Relaxed structures: In2AsSb

Films of In2AsSb with (110) faces were cut to different thicknesses. Each has the bulk's composition, and bare surfaces. The in-plane lattice was held at the bulk's, and all atoms relaxed.

The (110) surface of In2AsSb (I-42d), 6.7 Å film, relaxed in r2SCAN (our DFT code):
12
Lattice="7.7428 -0.0016 0 -2.5525 7.3099 0 0 0 17.6625" pbc="T T F"
Sb -1.209 3.636 6.24
As 1.313 7.282 6.428
In 4.06 2.521 6.951
In -1.067 6.345 7.059
As 7.551 0.135 8.831
Sb 2.4 3.793 8.831
In 2.41 6.641 8.8
In -0.286 2.845 8.862
In -1.152 6.226 10.603
In 4.147 2.644 10.711
As -1.252 3.67 11.234
Sb 1.359 7.252 11.423

The (110) surface of In2AsSb (I-42d), 6.7 Å film, relaxed in PBEsol (our DFT code):
12
Lattice="7.7046 0.0001 0 -2.5383 7.2745 0 0 0 17.6625" pbc="T T F"
Sb -1.19 3.615 6.271
As 1.315 7.245 6.403
In 4.044 2.507 6.978
In -1.049 6.317 7.082
As 7.506 0.141 8.831
Sb 2.376 3.784 8.831
In 2.386 6.623 8.776
In -0.301 2.84 8.886
In -1.143 6.184 10.581
In 4.132 2.631 10.684
As -1.241 3.646 11.259
Sb 1.361 7.208 11.391

The (110) surface of In2AsSb (I-42d), 6.7 Å film, relaxed in LDA (CP2K):
12
Lattice="7.6495 -0.0035 0 -2.5236 7.2212 0 0 0 17.6625" pbc="T T F"
Sb -1.182 3.588 6.294
As 1.303 7.187 6.417
In 4.014 2.487 6.99
In -1.05 6.271 7.093
As 7.447 0.14 8.831
Sb 2.361 3.752 8.831
In 2.364 6.567 8.776
In -0.295 2.823 8.887
In -1.141 6.143 10.57
In 4.1 2.609 10.673
As -1.23 3.62 11.245
Sb 1.349 7.152 11.369

The (110) surface of In2AsSb (I-42d), 8.9 Å film, relaxed in r2SCAN (our DFT code):
16
Lattice="7.7428 -0.0016 0 -2.5525 7.3099 0 0 0 19.8932" pbc="T T F"
Sb -1.212 3.639 6.259
As 1.298 7.296 6.329
In 4.102 2.479 7.073
In -0.989 6.309 7.191
In 2.54 6.551 8.558
In -0.203 2.778 8.777
As 7.609 0.091 8.886
Sb 2.469 3.746 8.944
Sb 3.745 0.091 10.949
As 6.332 3.746 11.008
In -1.479 6.433 11.116
In 3.817 2.896 11.335
In 0.287 2.654 12.702
In 2.826 6.134 12.82
As 2.574 3.641 13.565
Sb -2.488 7.294 13.635

The (110) surface of In2AsSb (I-42d), 8.9 Å film, relaxed in PBEsol (our DFT code):
16
Lattice="7.7046 0.0001 0 -2.5383 7.2745 0 0 0 19.8932" pbc="T T F"
Sb -1.203 3.618 6.283
As 1.294 7.265 6.318
In 4.086 2.463 7.12
In -0.969 6.274 7.221
In 2.527 6.521 8.542
In -0.208 2.766 8.791
As 7.566 0.095 8.889
Sb 2.452 3.733 8.976
Sb 3.721 0.096 10.917
As 6.297 3.732 11.004
In -1.477 6.404 11.102
In 3.796 2.883 11.351
In 0.3 2.637 12.672
In 2.817 6.1 12.773
As 2.563 3.628 13.575
Sb -2.473 7.255 13.61

The (110) surface of In2AsSb (I-42d), 8.9 Å film, relaxed in LDA (CP2K):
16
Lattice="7.6495 -0.0035 0 -2.5236 7.2212 0 0 0 19.8932" pbc="T T F"
Sb -1.19 3.589 6.312
As 1.285 7.204 6.347
In 4.057 2.445 7.127
In -0.973 6.228 7.232
In 2.497 6.473 8.568
In -0.204 2.749 8.804
As 7.509 0.092 8.894
Sb 2.435 3.704 8.968
Sb 3.697 0.093 10.925
As 6.248 3.703 10.999
In -1.465 6.359 11.089
In 3.759 2.862 11.325
In 0.289 2.617 12.662
In 2.795 6.056 12.766
As 2.547 3.593 13.546
Sb -2.452 7.2 13.581

The (110) surface of In2AsSb (I-42d), 11.2 Å film, relaxed in r2SCAN (our DFT code):
20
Lattice="7.7428 -0.0016 0 -2.5525 7.3099 0 0 0 22.1239" pbc="T T F"
Sb -1.168 3.6 6.274
As 1.353 7.265 6.365
In 4.133 2.46 7.047
In -0.963 6.287 7.129
In 2.544 6.554 8.641
As 7.624 0.086 8.791
In -0.198 2.767 8.832
Sb 2.464 3.741 8.879
In -1.419 6.39 10.931
Sb 3.806 0.046 11.062
As 6.376 3.718 11.062
In 3.837 2.888 11.193
Sb 7.618 0.093 13.245
In -0.083 2.93 13.292
As 2.473 3.737 13.333
In 2.436 6.401 13.483
In 4.085 2.491 14.995
In -0.919 6.252 15.077
Sb -1.188 3.571 15.85
As 1.372 7.292 15.759

The (110) surface of In2AsSb (I-42d), 11.2 Å film, relaxed in PBEsol (our DFT code):
20
Lattice="7.7046 0.0001 0 -2.5383 7.2745 0 0 0 22.1239" pbc="T T F"
Sb -1.157 3.58 6.298
As 1.355 7.228 6.372
In 4.12 2.446 7.091
In -0.946 6.252 7.164
In 2.527 6.527 8.65
As 7.582 0.092 8.797
In -0.204 2.757 8.846
Sb 2.446 3.727 8.9
In -1.412 6.361 10.922
Sb 3.787 0.046 11.062
As 6.342 3.704 11.062
In 3.817 2.875 11.202
Sb 7.575 0.1 13.224
In -0.087 2.921 13.278
As 2.456 3.723 13.327
In 2.42 6.375 13.474
In 4.074 2.471 14.96
In -0.907 6.217 15.033
Sb -1.178 3.55 15.825
As 1.371 7.251 15.751

The (110) surface of In2AsSb (I-42d), 11.2 Å film, relaxed in LDA (CP2K):
20
Lattice="7.6495 -0.0035 0 -2.5236 7.2212 0 0 0 22.1239" pbc="T T F"
Sb -1.147 3.551 6.336
As 1.343 7.167 6.406
In 4.088 2.426 7.114
In -0.949 6.204 7.188
In 2.501 6.474 8.674
As 7.524 0.088 8.814
In -0.199 2.739 8.863
Sb 2.43 3.696 8.913
In -1.405 6.317 10.926
Sb 3.757 0.046 11.062
As 6.294 3.674 11.062
In 3.786 2.85 11.198
Sb 7.523 0.093 13.211
In -0.088 2.894 13.261
As 2.435 3.697 13.309
In 2.401 6.332 13.45
In 4.042 2.457 14.936
In -0.904 6.171 15.01
As 1.364 7.197 15.717
Sb -1.167 3.522 15.788

The (110) surface of In2AsSb (I-42d), 13.4 Å film, relaxed in r2SCAN (our DFT code):
24
Lattice="7.7428 -0.0016 0 -2.5525 7.3099 0 0 0 24.3546" pbc="T T F"
Sb -1.171 3.6 6.231
As 1.357 7.262 6.364
In 4.145 2.457 7.061
In -0.95 6.27 7.147
In 2.575 6.53 8.614
As 7.647 0.068 8.827
In -0.167 2.747 8.761
Sb 2.489 3.726 8.914
Sb 3.806 0.053 11.013
As 6.384 3.708 10.973
In -1.41 6.379 10.996
In 3.864 2.877 11.254
In -0.008 2.878 13.101
Sb 7.677 0.052 13.342
As 2.513 3.709 13.381
In 2.461 6.378 13.359
Sb 6.36 3.725 15.44
As 3.776 0.069 15.528
In 3.704 2.747 15.593
In -1.296 6.531 15.741
In 2.921 6.269 17.207
In 0.274 2.457 17.293
As -2.514 7.263 17.991
Sb 2.7 3.599 18.123

The (110) surface of In2AsSb (I-42d), 13.4 Å film, relaxed in PBEsol (our DFT code):
24
Lattice="7.7046 0.0001 0 -2.5383 7.2745 0 0 0 24.3546" pbc="T T F"
Sb -1.165 3.583 6.258
As 1.355 7.227 6.376
In 4.13 2.443 7.111
In -0.935 6.235 7.193
In 2.561 6.501 8.621
In -0.172 2.736 8.774
As 7.606 0.073 8.85
Sb 2.47 3.711 8.944
Sb 3.79 0.053 11.009
As 6.352 3.693 10.974
In -1.4 6.349 11.005
In 3.847 2.862 11.266
In -0.006 2.862 13.089
Sb 7.642 0.053 13.345
In 2.452 6.349 13.349
As 2.499 3.693 13.381
Sb 6.323 3.711 15.41
As 3.753 0.073 15.504
In 3.68 2.736 15.58
In -1.291 6.501 15.733
In 0.277 2.443 17.244
In 2.917 6.235 17.162
As -2.498 7.227 17.979
Sb 2.687 3.583 18.096

The (110) surface of In2AsSb (I-42d), 13.4 Å film, relaxed in LDA (CP2K):
24
Lattice="7.6495 -0.0035 0 -2.5236 7.2212 0 0 0 24.3546" pbc="T T F"
Sb -1.153 3.555 6.307
As 1.346 7.166 6.42
In 4.1 2.424 7.14
In -0.937 6.189 7.223
In 2.535 6.45 8.659
In -0.168 2.719 8.806
As 7.549 0.07 8.874
Sb 2.453 3.682 8.96
Sb 3.762 0.051 11.026
As 6.303 3.663 10.988
In -1.39 6.305 11.011
In 3.813 2.838 11.263
In -0.012 2.84 13.092
Sb 7.587 0.049 13.329
In 2.434 6.303 13.344
As 2.479 3.664 13.367
Sb 6.278 3.68 15.395
As 3.724 0.072 15.481
In 3.656 2.717 15.549
In -1.29 6.452 15.695
In 2.888 6.187 17.132
In 0.275 2.426 17.214
As -2.479 7.168 17.935
Sb 2.671 3.553 18.048
